Orthorhombic Mn5Rh6CoC3 from first principles

The starting structure is that of Rh7Zn5B3 (Pmma), with Zn replaced by Mn, the Rh on one of its sites replaced by Co, and B replaced by C.

Method
VASP relaxed the atoms and the lattice in PBE, with PBE PAW potentials (C, Mn_pv, Co, Rh_pv), a 520 eV cutoff, Gaussian smearing of 0.1 eV and 3×10×2 k-points along the computed cell's own vectors. The spins are collinear and spin–orbit coupling is left out, so no moment has an orbital part. An atom's moment is the part within a sphere round it, so the atoms' moments needn't add up to the cell's. In a test, such moments on V to Ni lay typically 0.2 to 0.4 μB from measured ordered moments. In a test, a search of spin orders like the one below ended with antiparallel spins for three in four known antiferromagnets, and with parallel ones for seven in eight ferromagnets.

Computing times, on virtual CPUs of a shared Intel Xeon server
Method | k-points | Work | Runs | Total CPU time
PBE (VASP) | 3×10×2 | 1 cell of 30 atoms, relaxed | 8 | 22 h
A total includes any relaxation, mostly from another method's geometry, and further runs for band edges, spin states, other properties or references, whose cells and meshes can differ.

The PBE formation energy is against the pure elements, each relaxed by the same method, and has no fitted corrections. In a test on known compounds, such values lay typically 0.05 eV per atom from measured enthalpies, and over 0.18 in one case of ten.

Structure
The crystal is orthorhombic (Pmma). Its 30-atom cell in extended XYZ format, in Å:
30
Lattice="10.5373 0 0 0 2.7851 0 0 0 12.5491" pbc="T T T"
C 7.903 1.393 0.744
C 2.634 1.393 11.805
C 9.13 1.393 7.184
C 1.407 1.393 5.366
C 3.862 1.393 5.366
C 6.675 1.393 7.184
Mn 7.903 1.393 10.513
Mn 2.634 1.393 2.036
Mn 5.104 1.393 10.634
Mn 5.433 1.393 1.915
Mn 10.373 1.393 1.915
Mn 0.164 1.393 10.634
Mn 4.018 1.393 8.264
Mn 6.519 1.393 4.285
Mn 9.287 1.393 4.285
Mn 1.25 1.393 8.264
Co 7.903 0 6.467
Co 2.634 0 6.082
Rh 0 0 6.275
Rh 5.269 0 6.275
Rh 7.903 0 2.391
Rh 2.634 0 10.158
Rh 9.226 0 12.453
Rh 1.311 0 0.096
Rh 3.958 0 0.096
Rh 6.579 0 12.453
Rh 9.36 0 8.728
Rh 1.177 0 3.821
Rh 4.092 0 3.821
Rh 6.446 0 8.728

Spin moments in μB, in the same order of atoms:
PBE: −0.01 0.01 0.00 0.00 0.00 0.00 3.48 −3.48 −3.63 3.63 3.63 −3.63 3.76 −3.76 −3.76 3.76 −0.24 0.24 0.00 0.00 −0.07 0.07 0.04 −0.04 −0.04 0.04 0.03 −0.03 −0.03 0.03

Results
Net spin moment of the 30-atom cell: PBE gives 0.00 μB
Formation energy: PBE gives 0.157 eV/atom
Volume: PBE gives 12.28 Å³ per atom

In PBE the state given has antiparallel spins that cancel, and no gap or one of under 0.1 eV. Its spins started with sizes of 4 μB on Mn and 2.5 μB on Co. The crystal was first relaxed from a start with parallel spins, and two other patterns of signs were then tried at that geometry. The lower lay 53 meV per atom of Co or Mn below the first state, so it was relaxed in its turn and is the one given. The first had parallel spins, with a net moment of 41.82 μB for this cell. An order that wasn't tried may lie lower. The relaxation kept the symmetry of the atoms and their starting spins. Any distortions of under 0.02 Å were then averaged out.

As the formation energy is positive, the crystal is unstable against its elements in this method.